Sc2PtPdGa2 (P-6m2)

This crystal was derived from Ti2PtPdGa2 (P-6m2) by replacing Ti by Sc.

Method
The geometry is from r2SCAN (our DFT code, 500 eV cutoff) under symmetry constraints. Single-point runs followed with the hybrid HSE06 (our DFT code). Values from PBEsol (our DFT code) follow a separate relaxation.

Computing times, on virtual CPUs of a shared AMD EPYC server
Method | k-points | One run
r2SCAN (our DFT code) | 9×9×7 | 38 s on 1 CPU
r2SCAN (GPAW) | 9×9×7 | not given
PBEsol (our DFT code) | 9×9×7 | 29 s on 1 CPU
OFR2 (VASP) | 9×9×7 | not given
HSE06 (our DFT code) | 7×7×6 | 64 s on 4 CPUs
HSEsol (our DFT code) | 7×7×6 | 63 s on 4 CPUs
PBEsol+DMFT (w2dynamics) | 14×14×8 | not given
One run is the wall time to compute the 6-atom cell from scratch, at fixed geometry with those k-points, plus any analysis of its bands, orbitals and charges, which differs between methods. DMFT's k-points and times are for primitive cells, which can have fewer atoms, and one run covers its bands and all the iterations of its loop.

A machine-learned potential finds that this structure, once disturbed, distorts and gains at least 12 meV per atom. HSE06 tends to make a metal's bands too wide and its moments too large, so a GGA is often nearer to measurement. The density of states is a broadened average over interpolated bands, and can be 20% or more from the value at the Fermi level itself.

Structure
{"space_group": "P-6m2 (No. 187)", "abc_angstrom": [4.386, 4.386, 6.151], "angles": [90, 90, 120], "sites": [["Sc", "2g", 0, 0, 0.2518], ["Ga", "1d", 0.3333, 0.6667, 0.5], ["Ga", "1e", 0.6667, 0.3333, 0], ["Pd", "1c", 0.3333, 0.6667, 0], ["Pt", "1f", 0.6667, 0.3333, 0.5]]}

Properties
Formation energy (eV/atom): r2SCAN gives −1.024, PBEsol gives −0.975
Volume per atom (Å³): r2SCAN gives 17.08, PBEsol gives 16.66
Bulk modulus (GPa): PBEsol gives 127
Density of states at E_F (states/eV per atom): r2SCAN gives 0.40, HSE06 gives 0.30, PBEsol gives 0.44
Shear modulus (GPa): PBEsol gives 52
Debye temperature from elasticity (K): PBEsol gives 317

It has no band gap in r2SCAN. It has none in HSE06 or HSEsol either. The machine-learned potential SevenNet-l3i5 disagrees on the shear modulus, giving 22 GPa. Dynamical mean-field theory (PBEsol+DMFT in w2dynamics; U = 5.1 eV and J = 0.7 eV on Pd d) describes the paramagnet at 600 K. Such results depend on U and J. The paramagnet is a Fermi liquid. It has a mass enhancement of 1.0 and no large unscreened d moment.

Stability
At 0 K, PBEsol finds no imaginary vibration at the zone centre, though the machine-learned potential SevenNet-l3i5 finds it unstable, with imaginary vibration at the zone centre (down to 26i cm⁻¹).